Relaxed structures: Hf2SnV2Se10

In Hf2SnV2Se10, every Se atom was replaced by S or Te. Each began in the structure of Hf2SnV2Se10, and the atoms and the lattice relaxed within its symmetry.

Hf2SnV2Se10 (P-3m1), spin-polarized, unstable to distortion according to a learned potential, relaxed in r2SCAN+rVV10:
{"group": "P-3m1", "cell": {"a": 3.671, "c": 30.296}, "sites": [["Hf", "2c", 0, 0, 0.209], ["Se", "2d", "1/3", "2/3", 0.0536], ["Se", "2d", "1/3", "2/3", 0.2615], ["Se", "2d", "1/3", "2/3", 0.4535], ["Se", "2d", "1/3", "2/3", 0.6402], ["Se", "2d", "1/3", "2/3", 0.8436], ["Sn", "1a", 0, 0, 0], ["V", "2c", 0, 0, 0.4062]]}

Hf2SnV2Se10 (P-3m1), spin-polarized, unstable to distortion according to a learned potential, relaxed in rVV10:
{"group": "P-3m1", "cell": {"a": 3.719, "c": 30.273}, "sites": [["Hf", "2c", 0, 0, 0.2087], ["Se", "2d", "1/3", "2/3", 0.0553], ["Se", "2d", "1/3", "2/3", 0.2623], ["Se", "2d", "1/3", "2/3", 0.4537], ["Se", "2d", "1/3", "2/3", 0.6411], ["Se", "2d", "1/3", "2/3", 0.8448], ["Sn", "1a", 0, 0, 0], ["V", "2c", 0, 0, 0.406]]}

Hf2SnV2S10 (P-3m1), spin-polarized, unstable to distortion according to a learned potential, relaxed in rVV10:
{"group": "P-3m1", "cell": {"a": 3.566, "c": 28.67}, "sites": [["Hf", "2c", 0, 0, 0.209], ["S", "2d", "1/3", "2/3", 0.0539], ["S", "2d", "1/3", "2/3", 0.2613], ["S", "2d", "1/3", "2/3", 0.4527], ["S", "2d", "1/3", "2/3", 0.6395], ["S", "2d", "1/3", "2/3", 0.8433], ["Sn", "1a", 0, 0, 0], ["V", "2c", 0, 0, 0.4064]]}

Hf2SnV2Te10 (P-3m1), spin-polarized, unstable to distortion according to a learned potential, relaxed in rVV10:
{"group": "P-3m1", "cell": {"a": 3.961, "c": 33.113}, "sites": [["Hf", "2c", 0, 0, 0.21], ["Sn", "1a", 0, 0, 0], ["Te", "2d", "1/3", "2/3", 0.0574], ["Te", "2d", "1/3", "2/3", 0.2645], ["Te", "2d", "1/3", "2/3", 0.4544], ["Te", "2d", "1/3", "2/3", 0.6411], ["Te", "2d", "1/3", "2/3", 0.8442], ["V", "2c", 0, 0, 0.4063]]}

Hf2SnV2S10 (P-3m1), held on the lattice of Hf2SnV2Se10, spin-polarized, relaxed in r2SCAN+rVV10:
{"group": "P-3m1", "cell": {"a": 3.671, "c": 30.294}, "sites": [["Hf", "2c", 0, 0, 0.2146], ["S", "2d", "1/3", "2/3", 0.0485], ["S", "2d", "1/3", "2/3", 0.2617], ["S", "2d", "1/3", "2/3", 0.451], ["S", "2d", "1/3", "2/3", 0.6305], ["S", "2d", "1/3", "2/3", 0.8325], ["Sn", "1a", 0, 0, 0], ["V", "2c", 0, 0, 0.4098]]}

Hf2SnV2S10 (P-3m1), held on the lattice of Hf2SnV2Se10, spin-polarized, relaxed in rVV10:
{"group": "P-3m1", "cell": {"a": 3.719, "c": 30.276}, "sites": [["Hf", "2c", 0, 0, 0.2139], ["S", "2d", "1/3", "2/3", 0.0498], ["S", "2d", "1/3", "2/3", 0.2614], ["S", "2d", "1/3", "2/3", 0.4516], ["S", "2d", "1/3", "2/3", 0.6313], ["S", "2d", "1/3", "2/3", 0.8337], ["Sn", "1a", 0, 0, 0], ["V", "2c", 0, 0, 0.4096]]}
